Relaxed structures: LaCr2P2

Films of LaCr2P2 with (101) faces were cut to different thicknesses. Each has the bulk's composition, and bare surfaces. Indices refer to the conventional cell of the ordered crystal (I4/mmm). The in-plane lattice was held at the bulk's, and all atoms relaxed.

LaCr2P2 (I4/mmm), spin-polarized, relaxed in r2SCAN (doubtful):
{"group": "I4/mmm", "cell": {"a": 3.921, "c": 11.552}, "sites": [["Cr", "4d", 0, 0.5, 0.25], ["La", "2a", 0, 0, 0], ["P", "4e", 0, 0, 0.3595]]}

The (101) surface of LaCr2P2 (I4/mmm), 3.6 Å film, spin-polarized, relaxed in PBEsol:
5
Lattice="3.7506 0 0 -1.8753 6.1115 0 0 0 15.586" pbc="T T F"
P 0 5.409 6.558
Cr 1.875 4.152 7.078
La 0 1.151 7.793
Cr 0 4.261 8.508
P 1.875 3.004 9.028

The (101) surface of LaCr2P2 (I4/mmm), 3.6 Å film, spin-polarized, relaxed in r2SCAN (doubtful):
5
Lattice="3.9214 0 0 -1.9607 6.0993 0 0 0 15.586" pbc="T T F"
Cr 1.961 4.022 6.694
P 0 5.366 6.674
La 0 1.149 7.793
P 1.961 3.03 8.912
Cr 0 4.374 8.892

The (101) surface of LaCr2P2 (I4/mmm), 7.1 Å film, spin-polarized, relaxed in PBEsol:
10
Lattice="3.7506 0 0 -1.8753 6.1115 0 0 0 19.1557" pbc="T T F"
P 0 5.346 6.604
Cr 1.875 4.075 6.966
La 0 1.118 7.805
Cr 0 4.463 8.766
P 1.875 3.194 9.089
P 1.875 0.258 10.066
Cr 1.875 5.101 10.389
La 0 2.334 11.351
Cr 0 5.489 12.189
P 1.875 4.218 12.552

The (101) surface of LaCr2P2 (I4/mmm), 7.1 Å film, spin-polarized, relaxed in r2SCAN (doubtful):
10
Lattice="3.9214 0 0 -1.9607 6.0993 0 0 0 19.1557" pbc="T T F"
P 0 5.398 6.473
Cr 1.961 4.071 6.667
La 0 1.089 7.829
Cr 0 4.514 8.65
P 1.961 3.277 8.968
P 1.961 0.169 10.188
Cr 1.961 5.031 10.506
La 0 2.357 11.326
Cr 0 5.474 12.489
P 1.961 4.147 12.683

The (101) surface of LaCr2P2 (I4/mmm), 10.7 Å film, spin-polarized, relaxed in PBEsol (doubtful):
15
Lattice="3.7506 0 0 -1.8753 6.1115 0 0 0 22.7254" pbc="T T F"
P 0 5.448 6.52
Cr 1.875 4.159 6.944
La 0 1.149 7.824
Cr 0 4.5 8.666
P 1.875 3.232 9.073
P 1.875 0.22 10.088
Cr 1.875 5.067 10.453
La 0 2.302 11.363
Cr 0 5.648 12.272
P 1.875 4.383 12.637
P 1.875 1.371 13.653
Cr 0 0.104 14.059
La 0 3.455 14.902
Cr 1.875 0.444 15.781
P 1.875 5.267 16.206

The (101) surface of LaCr2P2 (I4/mmm), 10.7 Å film, spin-polarized, relaxed in r2SCAN (doubtful):
15
Lattice="3.9214 0 0 -1.9607 6.0993 0 0 0 22.7254" pbc="T T F"
P 0 5.359 6.395
Cr 1.961 4.03 6.607
La 0 1.065 7.76
Cr 0 4.456 8.57
P 1.961 3.24 8.933
P 1.961 0.152 10.066
Cr 1.961 5.039 10.419
La 0 2.297 11.363
Cr 0 5.655 12.307
P 1.961 4.442 12.659
P 1.961 1.355 13.792
Cr 0 0.139 14.156
La 0 3.529 14.966
Cr 1.961 0.565 16.119
P 1.961 5.335 16.33
